Triclinic Ag2TaAsO6 from first principles

This crystal was built from Ag2VAsO6 (P-1) by replacing V by Ta.

How was it computed?
r2SCAN: meta-GGA DFT (our DFT code), gave the structure
HSE06: hybrid DFT (our DFT code), at the r2SCAN geometry
PBEsol: plane-wave DFT (our DFT code), relaxed for itself

Computing times, on virtual CPUs of a shared AMD EPYC server
Method | k-points | One run
r2SCAN (our DFT code) | 4×3×3 | 1.6 min on 1 CPU
PBEsol (our DFT code) | 4×3×3 | 52 s on 1 CPU
mBJ (VASP) | 4×3×3 | not given
TASK (VASP) | 4×3×3 | not given
HISS (our DFT code) | 2×2×2 | 90 s on 1 CPU
HSE06 (our DFT code) | 2×2×2 | 66 s on 1 CPU
HSE06+BSE (VASP) | 5×4×4 | not given
One run is the wall time to compute the 20-atom cell from scratch, at fixed geometry with those k-points, plus any analysis of its bands, orbitals and charges, which differs between methods. The time of a method with +BSE in its name includes its semilocal bands and screening, but not the run whose gap it borrows.

Where are the atoms?
data_Ag2TaAsO6
_symmetry_space_group_name_H-M 'P-1'
_symmetry_Int_Tables_number 2
_cell_length_a 6.459
_cell_length_b 6.681
_cell_length_c 7.409
_cell_angle_alpha 64.95
_cell_angle_beta 88.1
_cell_angle_gamma 86.14
loop_
_atom_site_label
_atom_site_fract_x
_atom_site_fract_y
_atom_site_fract_z
O1 0.8023 0.019 0.474
O2 0.0029 0.8082 0.2741
O3 0.2917 0.138 0.1111
O4 0.8267 0.2229 0.06
O5 0.3888 0.5931 0.2968
O6 0.0283 0.4129 0.2575
Ta1 0.0693 0.1087 0.2689
As1 0.1544 0.647 0.1916
Ag1 0.3878 0.1119 0.7955
Ag2 0.5653 0.282 0.3846

What does the calculation predict?
Property | r2SCAN | HSE06 | PBEsol
Band gap (eV) | 2.08 | 3.23 | 1.52
Formation energy (eV/atom) | −1.601 | n/a | −1.437
Volume per atom (Å³) | 14.45 | n/a | 14.36
Mean static permittivity | 12.9 | n/a | 14.1
Bulk modulus (GPa) | n/a | n/a | 65

In r2SCAN the gap is indirect; the valence edge is mainly Ag d and O p. The hybrid HISS in our DFT code disagrees on the band gap, giving 4.05 eV. Excitons were added by the Bethe-Salpeter equation (HSE06+BSE, in VASP), on r2SCAN bands moved rigidly to the gap of HSE06. In tests, such excitons' binding energies lay 10 to 90% above those of published calculations. The ions are held still. In a polar crystal their screening weakens the real binding, at times severalfold if it is well under 1 eV. The equation's k-mesh and limited bands can put its refractive index 5% off, or 10% near the absorption edge. HSE06's gap is often 1 to 3 eV too narrow in a wide-gap crystal, and about 1 eV in a thin film, which puts the excitons too low by as much, and an index up to 15% too high. In HSE06+BSE, the lowest direct exciton's binding energy is 0.60 eV and the mean refractive index at 589 nm is 2.05. The binding energy counts from the smallest direct gap, and that exciton is dark or weak.

What is known of its stability?
At 0 K, r2SCAN finds no imaginary vibration at the zone centre.